Relaxed structures: YPt9Ga2

One point defect at a time was put into YPt9Ga2: Pt vacancy (site 1 of 4); Pt vacancy (site 2 of 4); Pt vacancy (site 4 of 4). The perfect cell has 24 atoms. Its lattice was held, and the atoms relaxed.

A neutral Pt vacancy (site 1 of 4) in YPt9Ga2 (P4/mmm), 24-atom cell, relaxed in r2SCAN:
{"group": "I4/mmm", "cell": {"a": 5.642, "c": 23.656}, "sites": [["Ga", "8g", 0, 0.5, 0.1706], ["Pt", "2a", 0, 0, 0], ["Pt", "4e", 0, 0, 0.1704], ["Pt", "4e", 0, 0, 0.3307], ["Pt", "8f", 0.25, 0.25, 0.25], ["Pt", "16m", 0.2486, 0.2486, 0.4098], ["Y", "4c", 0, 0.5, 0]]}

A neutral Pt vacancy (site 1 of 4) in YPt9Ga2 (P4/mmm), 24-atom cell, relaxed in PBEsol:
{"group": "I4/mmm", "cell": {"a": 5.609, "c": 23.523}, "sites": [["Ga", "8g", 0, 0.5, 0.1701], ["Pt", "2a", 0, 0, 0], ["Pt", "4e", 0, 0, 0.1703], ["Pt", "4e", 0, 0, 0.3308], ["Pt", "8f", 0.25, 0.25, 0.25], ["Pt", "16m", 0.2487, 0.2487, 0.4103], ["Y", "4c", 0, 0.5, 0]]}

A neutral Pt vacancy (site 2 of 4) in YPt9Ga2 (P4/mmm), 24-atom cell, relaxed in r2SCAN:
{"group": "Fmmm", "cell": {"a": 7.98, "b": 7.98, "c": 23.656}, "sites": [["Ga", "16n", 0.2375, 0, 0.4236], ["Pt", "4a", 0, 0, 0], ["Pt", "8c", 0, 0.25, 0.25], ["Pt", "8e", 0.25, 0.25, 0], ["Pt", "8i", 0, 0, 0.1598], ["Pt", "8i", 0, 0, 0.3401], ["Pt", "16j", 0.25, 0.25, 0.1585], ["Pt", "16m", 0, 0.2426, 0.4217], ["Y", "8d", 0.25, 0, 0.25]]}

A neutral Pt vacancy (site 2 of 4) in YPt9Ga2 (P4/mmm), 24-atom cell, relaxed in PBEsol:
{"group": "Fmmm", "cell": {"a": 7.932, "b": 7.932, "c": 23.523}, "sites": [["Ga", "16n", 0.2376, 0, 0.4233], ["Pt", "4a", 0, 0, 0], ["Pt", "8c", 0, 0.25, 0.25], ["Pt", "8e", 0.25, 0.25, 0], ["Pt", "8i", 0, 0, 0.1605], ["Pt", "8i", 0, 0, 0.3397], ["Pt", "16j", 0.25, 0.25, 0.1592], ["Pt", "16m", 0, 0.2443, 0.4213], ["Y", "8d", 0.25, 0, 0.25]]}

A neutral Pt vacancy (site 4 of 4) in YPt9Ga2 (P4/mmm), 24-atom cell, relaxed in r2SCAN:
23
Lattice="3.9898 3.9898 0 3.9898 -3.9898 0 0 3.9898 -11.8282" pbc="T T T"
Pt 2.055 5.985 -11.794
Pt 5.924 5.985 -11.794
Y 3.99 0.053 -11.736
Y 3.99 3.937 -11.736
Pt 1.995 3.99 -9.706
Pt 5.985 3.99 -9.706
Pt 3.99 5.985 -9.566
Ga 3.99 0.055 -7.865
Pt 2.286 1.995 -7.876
Pt 5.694 1.995 -7.876
Ga 3.99 3.935 -7.865
Pt 3.99 5.985 -6.239
Pt 1.995 3.99 -5.96
Pt 5.985 3.99 -5.96
Pt 3.99 1.995 -5.672
Ga 3.99 -0.015 -4.017
Pt 1.758 1.995 -4.037
Pt 6.222 1.995 -4.037
Ga 3.99 4.005 -4.017
Pt 3.99 1.995 -2.263
Pt 1.995 0 -2.095
Pt 5.985 0 -2.095
Pt 3.99 -1.995 -1.965

A neutral Pt vacancy (site 4 of 4) in YPt9Ga2 (P4/mmm), 24-atom cell, relaxed in PBEsol:
23
Lattice="3.9662 3.9662 0 3.9662 -3.9662 0 0 3.9662 -11.7615" pbc="T T T"
Y 3.966 0.083 -11.669
Y 3.966 3.883 -11.669
Pt 2.065 5.949 -11.742
Pt 5.867 5.949 -11.742
Pt 1.983 3.966 -9.661
Pt 5.949 3.966 -9.661
Pt 3.966 5.949 -9.562
Ga 3.966 0.063 -7.825
Pt 2.194 1.983 -7.831
Pt 5.738 1.983 -7.831
Ga 3.966 3.903 -7.825
Pt 3.966 5.949 -6.109
Pt 1.983 3.966 -5.921
Pt 5.949 3.966 -5.921
Pt 3.966 1.983 -5.717
Ga 3.966 -0.011 -3.992
Pt 1.819 1.983 -4.003
Pt 6.114 1.983 -4.003
Ga 3.966 3.977 -3.992
Pt 3.966 1.983 -2.198
Pt 1.983 0 -2.066
Pt 5.949 0 -2.066
Pt 3.966 -1.983 -1.99
